Relaxed structures: Bi2Se

Biaxial strain was applied to Bi2Se in the (0001) plane. Positive strain is tensile. The atoms and the rest of the lattice relaxed, so that the only stress is the imposed one.

Bi2Se (P-3m1), relaxed in r2SCAN+D3(BJ):
{"group": "P-3m1", "cell": {"a": 4.199, "c": 24.254}, "sites": [["Bi", "2c", 0, 0, 0.1305], ["Bi", "2d", "1/3", "2/3", 0.054], ["Bi", "2d", "1/3", "2/3", 0.2939], ["Bi", "2d", "1/3", "2/3", 0.5385], ["Se", "2c", 0, 0, 0.362], ["Se", "2d", "1/3", "2/3", 0.777]]}

Bi2Se (P-3m1), relaxed in rVV10:
{"group": "P-3m1", "cell": {"a": 4.29, "c": 24.45}, "sites": [["Bi", "2c", 0, 0, 0.1312], ["Bi", "2d", "1/3", "2/3", 0.0534], ["Bi", "2d", "1/3", "2/3", 0.2945], ["Bi", "2d", "1/3", "2/3", 0.5393], ["Se", "2c", 0, 0, 0.3635], ["Se", "2d", "1/3", "2/3", 0.7773]]}

Bi2Se (P-3m1), -0.5% biaxial strain in the (0001) plane, relaxed in r2SCAN+D3(BJ):
{"group": "P-3m1", "cell": {"a": 4.179, "c": 24.365}, "sites": [["Bi", "2c", 0, 0, 0.1306], ["Bi", "2d", "1/3", "2/3", 0.054], ["Bi", "2d", "1/3", "2/3", 0.2939], ["Bi", "2d", "1/3", "2/3", 0.5386], ["Se", "2c", 0, 0, 0.3622], ["Se", "2d", "1/3", "2/3", 0.777]]}

Bi2Se (P-3m1), -0.5% biaxial strain in the (0001) plane, relaxed in rVV10:
{"group": "P-3m1", "cell": {"a": 4.268, "c": 24.571}, "sites": [["Bi", "2c", 0, 0, 0.1312], ["Bi", "2d", "1/3", "2/3", 0.0534], ["Bi", "2d", "1/3", "2/3", 0.2945], ["Bi", "2d", "1/3", "2/3", 0.5394], ["Se", "2c", 0, 0, 0.3636], ["Se", "2d", "1/3", "2/3", 0.7773]]}

Bi2Se (P-3m1), +0.5% biaxial strain in the (0001) plane, relaxed in r2SCAN+D3(BJ):
{"group": "P-3m1", "cell": {"a": 4.221, "c": 24.131}, "sites": [["Bi", "2c", 0, 0, 0.1303], ["Bi", "2d", "1/3", "2/3", 0.054], ["Bi", "2d", "1/3", "2/3", 0.2938], ["Bi", "2d", "1/3", "2/3", 0.5383], ["Se", "2c", 0, 0, 0.3619], ["Se", "2d", "1/3", "2/3", 0.777]]}

Bi2Se (P-3m1), +0.5% biaxial strain in the (0001) plane, relaxed in rVV10:
{"group": "P-3m1", "cell": {"a": 4.311, "c": 24.338}, "sites": [["Bi", "2c", 0, 0, 0.1312], ["Bi", "2d", "1/3", "2/3", 0.0535], ["Bi", "2d", "1/3", "2/3", 0.2944], ["Bi", "2d", "1/3", "2/3", 0.5391], ["Se", "2c", 0, 0, 0.3634], ["Se", "2d", "1/3", "2/3", 0.7774]]}

Bi2Se (P-3m1), +1% biaxial strain in the (0001) plane, relaxed in r2SCAN+D3(BJ):
{"group": "P-3m1", "cell": {"a": 4.242, "c": 23.998}, "sites": [["Bi", "2c", 0, 0, 0.1302], ["Bi", "2d", "1/3", "2/3", 0.0539], ["Bi", "2d", "1/3", "2/3", 0.2938], ["Bi", "2d", "1/3", "2/3", 0.538], ["Se", "2c", 0, 0, 0.3618], ["Se", "2d", "1/3", "2/3", 0.7771]]}

Bi2Se (P-3m1), +1% biaxial strain in the (0001) plane, relaxed in rVV10:
{"group": "P-3m1", "cell": {"a": 4.332, "c": 24.212}, "sites": [["Bi", "2c", 0, 0, 0.1311], ["Bi", "2d", "1/3", "2/3", 0.0535], ["Bi", "2d", "1/3", "2/3", 0.2944], ["Bi", "2d", "1/3", "2/3", 0.5389], ["Se", "2c", 0, 0, 0.3633], ["Se", "2d", "1/3", "2/3", 0.7774]]}

Bi2Se (P-3m1), +1% biaxial strain in the (0001) plane, other dimensions held, relaxed in r2SCAN+D3(BJ):
{"group": "P-3m1", "cell": {"a": 4.242, "c": 24.252}, "sites": [["Bi", "2c", 0, 0, 0.1304], ["Bi", "2d", "1/3", "2/3", 0.0547], ["Bi", "2d", "1/3", "2/3", 0.2938], ["Bi", "2d", "1/3", "2/3", 0.5379], ["Se", "2c", 0, 0, 0.3614], ["Se", "2d", "1/3", "2/3", 0.7766]]}

Bi2Se (P-3m1), +1% biaxial strain in the (0001) plane, other dimensions held, relaxed in rVV10:
{"group": "P-3m1", "cell": {"a": 4.332, "c": 24.454}, "sites": [["Bi", "2c", 0, 0, 0.131], ["Bi", "2d", "1/3", "2/3", 0.054], ["Bi", "2d", "1/3", "2/3", 0.2944], ["Bi", "2d", "1/3", "2/3", 0.5388], ["Se", "2c", 0, 0, 0.363], ["Se", "2d", "1/3", "2/3", 0.7769]]}
